Relaxed structures: CsRbHOCl

Films of CsRbHOCl with (010) faces were cut to different thicknesses. Each has the bulk's composition, and bare surfaces. Indices refer to the conventional cell of the ordered crystal (Cm). The in-plane lattice was held at the bulk's, and all atoms relaxed.

The (010) surface of CsRbHOCl (Cm), 6.5 Å film, relaxed in r2SCAN:
15
Lattice="4.5856 0.1237 0 -0.6265 13.3891 0 0 0 17.3165" pbc="T T F"
H 0.413 13.219 5.857
Cl 0.11 3.42 6.53
O 0.39 12.487 6.483
Rb 2.69 11.126 6.606
Cs 0.014 6.655 6.665
Cs 4.49 0.772 8.658
Rb 2.377 3.933 8.658
O 2.35 6.635 8.658
H 2.173 7.585 8.658
Cl 0.423 9.469 8.658
Cs 0.014 6.655 10.651
Rb 2.69 11.126 10.711
Cl 0.11 3.42 10.786
O 0.39 12.487 10.833
H 0.413 13.219 11.46

The (010) surface of CsRbHOCl (Cm), 6.5 Å film, relaxed in PBEsol:
15
Lattice="4.5133 -0.0001 0 -0.9742 13.2414 0 0 0 17.3165" pbc="T T F"
H 0.184 13.103 5.95
Cl -0.09 3.358 6.547
Rb 2.373 10.92 6.622
O 0.147 12.363 6.581
Cs -0.216 6.54 6.692
Cs 4.343 0.642 8.658
Rb 2.148 3.796 8.658
O 2.079 6.476 8.658
H 1.901 7.439 8.658
Cl 0.232 9.28 8.658
Cs -0.216 6.54 10.625
Rb 2.373 10.92 10.695
O 0.147 12.363 10.735
Cl -0.09 3.358 10.769
H 0.184 13.103 11.366

The (010) surface of CsRbHOCl (Cm), 6.5 Å film, relaxed in r2SCAN+D4:
15
Lattice="4.5719 0.1245 0 -0.6197 13.2931 0 0 0 17.3165" pbc="T T F"
H 0.424 13.151 5.869
Cl 0.105 3.375 6.529
O 0.403 12.408 6.481
Rb 2.693 11.042 6.59
Cs 0.019 6.608 6.663
Cs 4.437 0.742 8.658
Rb 2.364 3.89 8.658
O 2.349 6.589 8.658
H 2.172 7.539 8.658
Cl 0.426 9.414 8.658
Cs 0.019 6.608 10.654
Rb 2.693 11.042 10.727
Cl 0.105 3.375 10.787
O 0.403 12.408 10.836
H 0.424 13.151 11.448

The (010) surface of CsRbHOCl (Cm), 8.6 Å film, relaxed in r2SCAN:
20
Lattice="4.5856 0.1237 0 -0.6265 13.3891 0 0 0 19.4747" pbc="T T F"
H 2.302 0.369 4.103
Rb 1.73 10.526 4.53
O 1.686 13.056 4.759
Cl 4.048 9.62 6.468
Cs 0.002 0.312 6.559
H 2.294 0.762 8.748
Cl 4.346 3.175 8.706
Cs 4.246 6.775 8.687
Rb 1.725 10.566 8.716
O 1.646 13.21 8.955
O 1.959 6.516 10.519
H 1.98 7.457 10.727
Rb 2.038 3.872 10.758
Cl 4.033 9.869 10.769
Cs 3.933 13.47 10.788
Cs -0.312 7.007 12.916
Cl 4.362 2.926 13.006
O 1.999 6.361 14.716
Rb 2.043 3.832 14.945
H 1.989 7.063 15.372

The (010) surface of CsRbHOCl (Cm), 8.6 Å film, relaxed in PBEsol:
20
Lattice="4.5133 -0.0001 0 -0.9742 13.2414 0 0 0 19.4747" pbc="T T F"
H 2.441 0.287 4.157
Rb 1.31 10.364 4.63
O 1.437 12.877 4.876
Cl 3.561 9.35 6.512
Cs 0.159 0.381 6.621
Cs 3.997 6.54 8.642
Cl 3.988 2.982 8.71
Rb 1.275 10.39 8.742
H 2.412 0.709 8.828
O 1.257 13.013 9.034
O 1.745 6.392 10.441
H 1.925 7.329 10.646
Rb 1.762 3.77 10.733
Cl 3.5 9.602 10.765
Cs 3.51 13.161 10.833
Cs -0.328 7.002 12.854
Cl 4.049 2.729 12.962
O 1.925 6.256 14.599
Rb 1.798 3.744 14.844
H 1.954 6.907 15.318

The (010) surface of CsRbHOCl (Cm), 8.6 Å film, relaxed in r2SCAN+D4:
20
Lattice="4.5719 0.1245 0 -0.6197 13.2931 0 0 0 19.4747" pbc="T T F"
H 2.295 0.378 4.113
Rb 1.727 10.438 4.516
O 1.686 12.962 4.761
Cl 4.038 9.554 6.467
Cs 0.001 0.302 6.569
Cl 4.334 3.151 8.712
Cs 4.238 6.724 8.68
Rb 1.723 10.486 8.708
H 2.285 0.773 8.754
O 1.649 13.124 8.958
O 1.958 6.478 10.517
H 1.975 7.419 10.721
Rb 2.033 3.84 10.766
Cl 4.024 9.798 10.763
Cs 3.928 13.37 10.794
Cs -0.308 6.948 12.906
Cl 4.348 2.907 13.008
O 1.996 6.316 14.714
Rb 2.037 3.792 14.958
H 1.985 7.024 15.362

The (010) surface of CsRbHOCl (Cm), 8.6 Å film, relaxed in HSE06:
20
Lattice="4.5959 0.1254 0 -0.6324 13.7394 0 0 0 19.4747" pbc="T T F"
H 2.315 0.311 4.136
Rb 1.734 10.872 4.658
O 1.695 13.419 4.857
Cl 4.059 9.878 6.533
Cs 0.009 0.385 6.595
Cl 4.35 3.353 8.545
Cs 4.247 6.886 8.546
H 2.287 0.693 8.844
Rb 1.723 10.843 8.857
O 1.637 13.513 9.119
O 1.953 6.643 10.356
Rb 2.039 3.973 10.618
H 1.971 7.563 10.63
Cl 4.034 10.222 10.93
Cs 3.93 13.756 10.929
Cl 4.376 3.008 12.942
Cs -0.307 7.254 12.88
O 2.011 6.549 14.618
Rb 2.05 4.002 14.817
H 1.999 7.18 15.339

The (010) surface of CsRbHOCl (Cm), 10.8 Å film, relaxed in r2SCAN:
25
Lattice="4.5856 0.1237 0 -0.6265 13.3891 0 0 0 21.633" pbc="T T F"
H 2.173 0.467 6.263
Cl 4.431 3.371 6.457
Rb 1.682 10.642 6.558
Cs -0.239 6.444 6.672
O 1.577 13.076 6.823
Rb 2.128 3.676 8.548
O 2.044 6.438 8.516
Cl 3.999 9.626 8.542
Cs 4.483 0.405 8.562
H 2.108 7.393 8.635
H 2.158 0.722 10.816
Cl 4.435 3.286 10.816
Cs -0.229 6.607 10.816
Rb 1.68 10.639 10.816
O 1.581 13.151 10.816
H 2.108 7.393 12.998
Cs 4.483 0.405 13.071
Rb 2.128 3.676 13.085
O 2.044 6.438 13.117
Cl 3.999 9.626 13.091
O 1.577 13.076 14.81
Cs -0.239 6.444 14.961
Rb 1.682 10.642 15.075
Cl 4.431 3.371 15.176
H 2.173 0.467 15.37

The (010) surface of CsRbHOCl (Cm), 10.8 Å film, relaxed in PBEsol:
25
Lattice="4.5133 -0.0001 0 -0.9742 13.2414 0 0 0 21.633" pbc="T T F"
H 2.023 0.347 6.276
Cl 4.273 3.226 6.505
Rb 1.336 10.428 6.602
Cs -0.277 6.376 6.71
O 1.054 12.825 6.878
O 1.951 6.328 8.526
Cs 4.316 0.303 8.573
Rb 2.015 3.606 8.576
H 2.152 7.279 8.632
Cl 3.576 9.365 8.572
H 2.067 0.693 10.816
Cl 4.27 3.137 10.816
Cs -0.239 6.543 10.816
Rb 1.293 10.489 10.816
O 1.086 12.963 10.816
H 2.152 7.279 13.001
Cs 4.316 0.303 13.06
Rb 2.015 3.606 13.057
O 1.951 6.328 13.107
Cl 3.576 9.365 13.061
O 1.054 12.825 14.755
Cs -0.277 6.376 14.923
Rb 1.336 10.428 15.031
Cl 4.273 3.226 15.128
H 2.023 0.347 15.357

The (010) surface of CsRbHOCl (Cm), 10.8 Å film, relaxed in r2SCAN+D4:
25
Lattice="4.5719 0.1245 0 -0.6197 13.2931 0 0 0 21.633" pbc="T T F"
H 2.158 0.479 6.275
Cl 4.42 3.332 6.458
Rb 1.687 10.558 6.549
Cs -0.234 6.399 6.675
O 1.572 12.986 6.827
O 2.043 6.394 8.522
Cs 4.466 0.39 8.574
Rb 2.124 3.633 8.551
H 2.105 7.349 8.642
Cl 3.996 9.569 8.551
H 2.146 0.74 10.816
Cl 4.423 3.258 10.816
Cs -0.224 6.563 10.816
Rb 1.683 10.563 10.816
O 1.575 13.073 10.816
H 2.105 7.349 12.991
Cs 4.466 0.39 13.059
Rb 2.124 3.633 13.082
O 2.043 6.394 13.111
Cl 3.996 9.569 13.082
O 1.572 12.986 14.806
Cs -0.234 6.399 14.958
Rb 1.687 10.558 15.084
Cl 4.42 3.332 15.175
H 2.158 0.479 15.358

The (010) surface of CsRbHOCl (Cm), 10.8 Å film, relaxed in HSE06:
25
Lattice="4.5959 0.1254 0 -0.6324 13.7394 0 0 0 21.633" pbc="T T F"
H 2.23 0.374 6.199
Cl 4.427 3.542 6.458
Rb 1.646 10.935 6.576
Cs -0.261 6.61 6.658
O 1.614 13.381 6.817
Cs 4.52 0.455 8.512
Rb 2.12 3.843 8.542
O 2.024 6.611 8.496
Cl 3.973 9.851 8.506
H 2.1 7.563 8.613
H 2.22 0.667 10.816
Cl 4.43 3.415 10.816
Cs -0.237 6.771 10.816
Rb 1.66 10.944 10.816
O 1.617 13.45 10.816
H 2.1 7.563 13.02
Cs 4.52 0.455 13.121
Rb 2.12 3.843 13.091
O 2.024 6.611 13.137
Cl 3.973 9.851 13.127
O 1.614 13.381 14.816
Cs -0.261 6.61 14.975
Rb 1.646 10.935 15.057
Cl 4.427 3.542 15.175
H 2.23 0.374 15.434

The (010) surface of CsRbHOCl (Cm), 12.9 Å film, relaxed in r2SCAN:
30
Lattice="4.5856 0.1237 0 -0.6265 13.3891 0 0 0 23.7912" pbc="T T F"
Rb 1.713 10.672 6.243
H 2.282 0.473 6.531
Cs 4.281 6.45 6.607
Cl 4.359 3.227 6.799
O 1.655 13.018 6.995
Cl 4.036 9.633 8.156
O 1.98 6.405 8.394
H 2.007 7.36 8.517
Cs 4.555 0.364 8.688
Rb 2.055 3.743 8.892
Rb 1.724 10.686 10.412
Cs 4.267 6.825 10.792
H 2.303 0.777 10.976
O 1.658 13.205 11.033
Cl 4.354 3.212 11.215
Cl 4.041 9.906 12.577
O 1.971 6.511 12.759
H 1.99 7.472 12.815
Cs 4.58 0.13 12.999
Rb 2.037 3.991 13.379
Rb 1.742 10.438 14.899
Cs 4.242 7.059 15.103
H 2.32 0.666 15.275
O 1.667 13.099 15.397
Cl 4.349 2.938 15.635
O 1.968 6.324 16.797
Cl 4.046 9.922 16.992
Cs 3.968 13.144 17.184
H 1.969 7.167 17.26
Rb 2.027 3.978 17.549

The (010) surface of CsRbHOCl (Cm), 12.9 Å film, relaxed in PBEsol:
30
Lattice="4.5133 -0.0001 0 -0.9742 13.2414 0 0 0 23.7912" pbc="T T F"
Rb 1.219 10.511 6.05
H 2.365 0.475 6.295
O 1.31 12.841 6.711
Cs -0.366 6.3 6.836
Cl 4.046 3.127 6.957
Cl 3.476 9.469 7.986
Cs 0.018 0.174 8.43
O 1.86 6.312 8.635
H 2.025 7.273 8.666
Rb 1.813 3.668 9.048
Rb 1.284 10.43 10.283
H 2.467 0.657 10.793
O 1.336 12.937 10.804
Cs -0.408 6.541 11.032
Cl 4.028 3.003 11.331
Cl 3.541 9.624 12.46
Cs -0.895 13.162 12.759
O 1.823 6.316 12.987
H 1.979 7.278 12.998
Rb 1.771 3.809 13.508
Rb 1.326 10.289 14.743
H 2.512 0.652 15.125
O 1.373 12.932 15.157
Cs -0.469 6.795 15.361
Cl 3.963 2.848 15.805
Cl 3.559 9.748 16.834
Cs -0.853 12.92 16.955
O 1.798 6.221 17.08
H 1.878 7.096 17.496
Rb 1.706 3.89 17.741

The (010) surface of CsRbHOCl (Cm), 12.9 Å film, relaxed in r2SCAN+D4:
30
Lattice="4.5719 0.1245 0 -0.6197 13.2931 0 0 0 23.7912" pbc="T T F"
Rb 1.719 10.59 6.259
H 2.281 0.472 6.596
Cs 4.264 6.395 6.586
Cl 4.347 3.178 6.804
O 1.656 12.919 7.055
Cl 4.034 9.559 8.178
O 1.97 6.357 8.371
H 1.995 7.312 8.5
Cs 4.544 0.358 8.747
Rb 2.049 3.703 8.897
Rb 1.724 10.623 10.415
Cs 4.255 6.785 10.759
H 2.297 0.801 11.017
O 1.655 13.132 11.069
Cl 4.342 3.196 11.219
Cl 4.033 9.842 12.572
O 1.965 6.486 12.722
H 1.987 7.447 12.774
Cs 4.565 0.139 13.032
Rb 2.034 3.976 13.376
Rb 1.74 10.35 14.894
Cs 4.234 7.004 15.045
H 2.305 0.665 15.291
O 1.66 13.003 15.42
Cl 4.344 2.913 15.614
O 1.966 6.272 16.736
Cl 4.037 9.825 16.987
H 1.971 7.118 17.195
Cs 3.954 13.041 17.205
Rb 2.029 3.943 17.532
